Relaxed structures: NbCl3Br

One point defect at a time was put into NbCl3Br: Br-on-Cl antisite (2-fold site); Cu interstitial. The perfect cell has 30 atoms. Its lattice was held, and the atoms relaxed.

NbCl3Br (C2/m), relaxed in r2SCAN+D3(BJ):
{"group": "C2/m", "cell": {"a": 12.09, "b": 6.92, "c": 8.222, "beta": 131.15}, "sites": [["Br", "4i", 0.2243, 0, 0.1922], ["Cl", "4i", 0.1811, 0.5, 0.1565], ["Cl", "8j", 0.025, 0.2431, 0.3034], ["Nb", "4g", 0, 0.2215, 0]]}

NbCl3Br (C2/m), relaxed in rVV10:
{"group": "C2/m", "cell": {"a": 11.993, "b": 7.0, "c": 8.204, "beta": 131.44}, "sites": [["Br", "4i", 0.23, 0, 0.196], ["Cl", "4i", 0.186, 0.5, 0.1602], ["Cl", "8j", 0.0266, 0.2422, 0.3085], ["Nb", "4g", 0, 0.2221, 0]]}

NbCl3Br (C2/m), relaxed in r2SCAN+D3(BJ)-ATM:
{"group": "C2/m", "cell": {"a": 12.168, "b": 6.923, "c": 8.261, "beta": 131.07}, "sites": [["Br", "4i", 0.2228, 0, 0.1913], ["Cl", "4i", 0.1798, 0.5, 0.1555], ["Cl", "8j", 0.0243, 0.2433, 0.3015], ["Nb", "4g", 0, 0.2214, 0]]}

A neutral Br-on-Cl antisite (2-fold site) in NbCl3Br (C2/m), 30-atom cell, relaxed in r2SCAN+D3(BJ):
30
Lattice="-5.3804 0 6.2176 6.7093 0 6.1578 6.0448 10.3803 -0.0299" pbc="T T T"
Cl 1.355 3.446 0.98
Cl 4.694 8.69 1.846
Cl 4.719 5.15 1.86
Cl 2.019 1.803 4.311
Cl 2.012 5.159 4.316
Cl 8.064 8.577 4.281
Cl 1.999 8.697 4.314
Br 5.037 0 4.971
Br -1.001 3.499 5.002
Br 5.044 6.881 4.972
Br -0.804 0 5.104
Cl 5.369 3.453 5.196
Nb 6.708 8.421 6.15
Nb 6.709 1.527 6.165
Nb 0.664 1.959 6.18
Nb 0.677 5.014 6.197
Nb 6.722 5.367 6.168
Nb 0.664 8.853 6.195
Cl 1.988 0 7.13
Cl 2.019 6.935 7.167
Br -3.717 0 7.429
Br 2.349 3.473 7.383
Br 8.394 6.907 7.353
Cl 5.358 1.69 8.034
Cl 5.384 5.23 8.048
Cl 5.381 8.591 8.036
Cl -0.664 1.79 8.066
Cl 2.664 1.683 10.502
Cl 2.677 5.222 10.503
Cl 6.033 6.928 11.384

A neutral Br-on-Cl antisite (2-fold site) in NbCl3Br (C2/m), 30-atom cell, relaxed in rVV10:
30
Lattice="-5.3678 0 6.204 6.6247 0 6.0848 5.9963 10.5005 -0.0596" pbc="T T T"
Cl 1.38 3.484 0.985
Cl 4.639 8.793 1.843
Cl 4.67 5.202 1.86
Cl 1.988 1.832 4.24
Cl 1.978 5.211 4.243
Cl 7.985 8.668 4.181
Cl 1.961 8.802 4.24
Br 4.918 0 4.893
Br 4.928 6.963 4.898
Br -1.068 3.538 4.958
Br -0.865 0 5.051
Cl 5.257 3.494 5.115
Nb 6.622 1.549 6.091
Nb 0.631 1.978 6.138
Nb 6.638 5.424 6.095
Nb 6.627 8.522 6.079
Nb 0.642 5.076 6.155
Nb 0.626 8.951 6.15
Cl 1.981 0 7.095
Cl 2.008 7.016 7.13
Br 2.347 3.517 7.344
Br 8.344 6.984 7.284
Br -3.677 0 7.419
Cl 5.268 1.707 7.987
Cl 5.298 5.298 8.005
Cl 5.297 8.685 7.993
Cl -0.7 1.815 8.053
Cl 2.59 1.698 10.384
Cl 2.606 5.289 10.388
Cl 5.886 7.006 11.26

A neutral Br-on-Cl antisite (2-fold site) in NbCl3Br (C2/m), 30-atom cell, relaxed in r2SCAN+D3(BJ)-ATM:
30
Lattice="-5.4056 0 6.2471 6.7621 0 6.2055 6.0838 10.3847 -0.0208" pbc="T T T"
Cl 1.354 3.447 0.983
Cl 4.754 5.154 1.867
Cl 4.73 8.693 1.855
Cl 8.119 8.582 4.33
Cl 2.035 1.803 4.351
Cl 2.03 5.163 4.357
Cl 2.019 8.7 4.357
Br 5.091 0 5.015
Br -0.987 3.502 5.035
Br 5.097 6.882 5.015
Br -0.793 0 5.138
Cl 5.423 3.453 5.242
Nb 6.763 1.528 6.214
Nb 0.676 1.96 6.217
Nb 0.691 5.016 6.236
Nb 6.775 5.369 6.215
Nb 6.76 8.425 6.196
Nb 0.679 8.857 6.235
Cl 1.999 0 7.169
Cl 2.033 6.937 7.209
Br 2.362 3.474 7.425
Br 8.445 6.911 7.405
Br -3.742 0 7.463
Cl 5.409 1.692 8.081
Cl -0.655 1.789 8.101
Cl 5.433 5.23 8.093
Cl 5.429 8.595 8.08
Cl 2.697 1.685 10.583
Cl 2.709 5.222 10.583
Cl 6.101 6.931 11.468

A neutral Cu interstitial in NbCl3Br (C2/m), 30-atom cell, spin-polarized, relaxed in r2SCAN+D3(BJ):
31
Lattice="-5.3804 0 6.2176 6.7093 0 6.1578 6.0448 10.3803 -0.0299" pbc="T T T"
Cl 1.335 3.411 0.98
Cl 4.71 5.154 1.858
Cl 4.633 8.728 1.914
Cu -2.655 0 3.141
Cl 1.997 1.783 4.316
Cl 2.013 5.154 4.315
Cl 8.042 8.598 4.287
Cl 2.093 8.73 4.262
Br 5.023 0 4.933
Br -1 3.499 5.013
Br 5.045 6.881 4.984
Cl -0.685 0 5.23
Cl 5.389 3.41 5.194
Nb 6.718 1.447 6.167
Nb 0.67 1.971 6.194
Nb 0.671 5.047 6.195
Nb 6.716 5.333 6.165
Nb 6.715 8.41 6.164
Nb 0.673 8.933 6.196
Cl 2.019 0 7.155
Cl 2 6.969 7.168
Br 8.385 6.885 7.347
Br 2.341 3.495 7.377
Br -3.679 0 7.461
Cl 5.375 5.226 8.046
Cl 5.385 8.598 8.04
Cl 5.298 1.653 8.102
Cl -0.66 1.783 8.07
Cl 2.757 1.651 10.45
Cl 2.677 5.227 10.503
Cl 6.054 6.971 11.381

A neutral Cu interstitial in NbCl3Br (C2/m), 30-atom cell, spin-polarized, relaxed in rVV10:
31
Lattice="-5.3678 0 6.204 6.6247 0 6.0848 5.9963 10.5005 -0.0596" pbc="T T T"
Cl 1.37 3.453 0.976
Cl 4.672 5.209 1.864
Cl 4.615 8.8 1.915
Cu -2.584 0 3.197
Cl 1.941 1.811 4.23
Cl 1.968 5.205 4.233
Cl 7.937 8.69 4.17
Cl 2.023 8.809 4.181
Br 4.896 0 4.875
Br 4.919 6.957 4.917
Br -1.077 3.544 4.977
Cl 5.271 3.453 5.118
Cl -0.758 0 5.201
Nb 6.633 1.474 6.091
Nb 0.635 5.11 6.15
Nb 6.631 5.39 6.09
Nb 6.628 8.506 6.092
Nb 0.632 1.995 6.151
Nb 0.636 9.026 6.151
Cl 2.001 0 7.095
Cl 1.999 7.047 7.121
Br 2.343 3.537 7.324
Br 8.34 6.964 7.265
Br -3.63 0 7.432
Cl 5.301 5.292 8.008
Cl 5.305 8.686 8.004
Cl 5.244 1.701 8.06
Cl -0.691 1.814 8.063
Cl 2.651 1.691 10.325
Cl 2.597 5.295 10.378
Cl 5.9 7.048 11.262

A neutral Cu interstitial in NbCl3Br (C2/m), 30-atom cell, spin-polarized, relaxed in r2SCAN+D3(BJ)-ATM:
31
Lattice="-5.4056 0 6.2471 6.7621 0 6.2055 6.0838 10.3847 -0.0208" pbc="T T T"
Cl 1.33 3.411 0.987
Cl 4.739 5.159 1.86
Cl 4.657 8.735 1.917
Cu -2.683 0 3.143
Cl 8.107 8.603 4.343
Cl 2.121 8.736 4.305
Cl 2.023 1.782 4.364
Cl 2.038 5.158 4.362
Br 5.083 0 4.968
Br -0.98 3.499 5.042
Br 5.104 6.886 5.021
Cl 5.447 3.41 5.236
Cl -0.665 0 5.262
Nb 6.77 1.447 6.214
Nb 0.685 1.97 6.234
Nb 0.685 5.049 6.234
Nb 6.769 5.336 6.214
Nb 6.768 8.415 6.213
Nb 0.686 8.938 6.235
Cl 2.031 0 7.204
Cl 2.009 6.974 7.213
Br 2.35 3.497 7.427
Br 8.433 6.888 7.406
Br -3.711 0 7.503
Cl 5.335 1.649 8.144
Cl -0.655 1.782 8.103
Cl 5.417 5.226 8.086
Cl 5.429 8.603 8.083
Cl 2.799 1.649 10.532
Cl 2.716 5.226 10.588
Cl 6.126 6.974 11.462
